Crystal record: Lu5Ni2Bi (I4/mcm)

The starting structure is Materials Project mp-1210651.

VASP relaxed the atoms and the lattice in PBE, with PBE PAW potentials (Ni_pv, Lu_3, Bi), a 520 eV cutoff, Gaussian smearing of 0.1 eV and 5×5×5 k-points along the computed cell's own vectors. The spins are collinear and spin–orbit coupling is left out, so no moment has an orbital part. An atom's moment is the part within a sphere round it, so the atoms' moments needn't add up to the cell's.

Computing times, on virtual CPUs of a shared Intel Xeon server
Method | k-points | Work | Runs | Total CPU time
PBE (VASP) | 5×5×5 | 1 cell of 16 atoms, relaxed | 7 | 6.9 h
A total includes any relaxation, mostly from another method's geometry, and further runs for band edges, spin states, other properties or references, whose cells and meshes can differ.

The PBE formation energy is against the pure elements, each relaxed by the same method, and has no fitted corrections. In a test on known compounds, such values lay typically 0.05 eV per atom from measured enthalpies, and over 0.18 in one case of ten. It doesn't show whether the crystal is stable against other compounds.

The crystal is tetragonal (I4/mcm). Its 16-atom cell in JSON:
{"lattice_angstrom": [[-3.7432, 3.7432, 6.7095], [3.7432, -3.7432, 6.7095], [3.7432, 3.7432, -6.7095]], "species": ["Ni", "Ni", "Ni", "Ni", "Lu", "Lu", "Lu", "Lu", "Lu", "Lu", "Lu", "Lu", "Lu", "Lu", "Bi", "Bi"], "fractional": [[0.1329, 0.6329, 0.7657], [0.8671, 0.3671, 0.2343], [0.6329, 0.8671, 0.5], [0.3671, 0.1329, 0.5], [0.0, 0.0, 0.0], [0.5, 0.5, 0.0], [0.7887, 0.2887, 0.8124], [0.2113, 0.7113, 0.1876], [0.4762, 0.9762, 0.1876], [0.2887, 0.4762, 0.5], [0.0238, 0.2113, 0.5], [0.5238, 0.0238, 0.8124], [0.7113, 0.5238, 0.5], [0.9762, 0.7887, 0.5], [0.25, 0.25, 0.0], [0.75, 0.75, 0.0]]}

Spin moments in μB, in the same order of atoms:
PBE: 0.00 0.00 0.00 0.00 0.00 0.00 0.00 0.00 0.00 0.00 0.00 0.00 0.00 0.00 0.00 0.00

Property | Method and value
Net spin moment of the 16-atom cell | PBE gives 0.00 μB
Formation energy | PBE gives −0.478 eV/atom
Volume | PBE gives 23.50 Å³ per atom

In PBE the state given has no atom with a moment of 0.1 μB or more, and no gap or one of under 0.1 eV. Its spins started with sizes of 1.5 μB on Ni. The crystal was first relaxed from a start with parallel spins, and two other patterns of signs were then tried at that geometry. Both ended with much the same moments as the first. An order that wasn't tried may lie lower. The relaxation kept the symmetry of the atoms and their starting spins. Any distortions of under 0.02 Å were then averaged out.